Crystal record: TaNb3P3N (Pm)

This crystal was modelled from TaNb3N4 (Pmm2; itself made from NbN by substitution) by replacing 75% of the N by P in an ordered pattern.

Method
r2SCAN: meta-GGA DFT (our DFT code), gave the structure
PBEsol: plane-wave DFT (Quantum ESPRESSO), relaxed for itself
PET-OMat-S: machine-learned potential, relaxed for itself

Computing times, on virtual CPUs of a shared Intel Xeon (Granite Rapids) server
Method | k-points | One run
r2SCAN (our DFT code) | 13×7×8 | 4.6 min on 2 CPUs
r2SCAN (VASP) | 13×7×8 | not given
PBEsol (Quantum ESPRESSO) | 13×7×8 | not given
revTPSS (VASP) | 13×7×8 | not given
HSEsol (our DFT code) | 7×4×4 | 3.7 min on 2 CPUs
PET-OMat-S | n/a | under 1 s on 1 CPU
One run is the wall time to compute the 8-atom cell from scratch, at fixed geometry with those k-points, plus any analysis of its bands, orbitals and charges, which differs between methods.

The formation energy's elemental references include orthorhombic P. The density of states is a broadened average over interpolated bands, and can be 20% or more from the value at the Fermi level itself.

Properties
Property | r2SCAN | PBEsol | PET-OMat-S
Formation energy (eV/atom) | −0.964 | −0.980 | −0.857
Volume per atom (Å³) | 14.68 | 14.33 | 14.90
Bulk modulus (GPa) | n/a | n/a | 207
Density of states within 0.4 eV of E_F (states/eV per atom) | 0.22 | 0.25 | n/a

It has no band gap in r2SCAN, and the states at the Fermi level are mainly Nb d and Ta d.

Stability
At 0 K, PET-OMat-S finds no imaginary vibration in a supercell of 16 atoms. Its r2SCAN energy of mixing from TaNb3N4 and TaNb3P4 in the Pmm2 structure is +181 meV/atom.

Structure
data_TaNb3P3N
_symmetry_space_group_name_H-M 'Pm'
_symmetry_Int_Tables_number 6
_cell_length_a 5.627
_cell_length_b 3.242
_cell_length_c 6.44
_cell_angle_alpha 90
_cell_angle_beta 90.11
_cell_angle_gamma 90
loop_
_atom_site_label
_atom_site_fract_x
_atom_site_fract_y
_atom_site_fract_z
P1 0.1579 0.5 0.2503
P2 0.1701 0.5 0.7494
P3 0.677 0 0.2495
N1 0.6659 0 0.7559
Nb1 0.3473 0 0.5045
Nb2 0.3458 0 0.9945
Nb3 0.819 0.5 0.5168
Ta1 0.8171 0.5 0.9791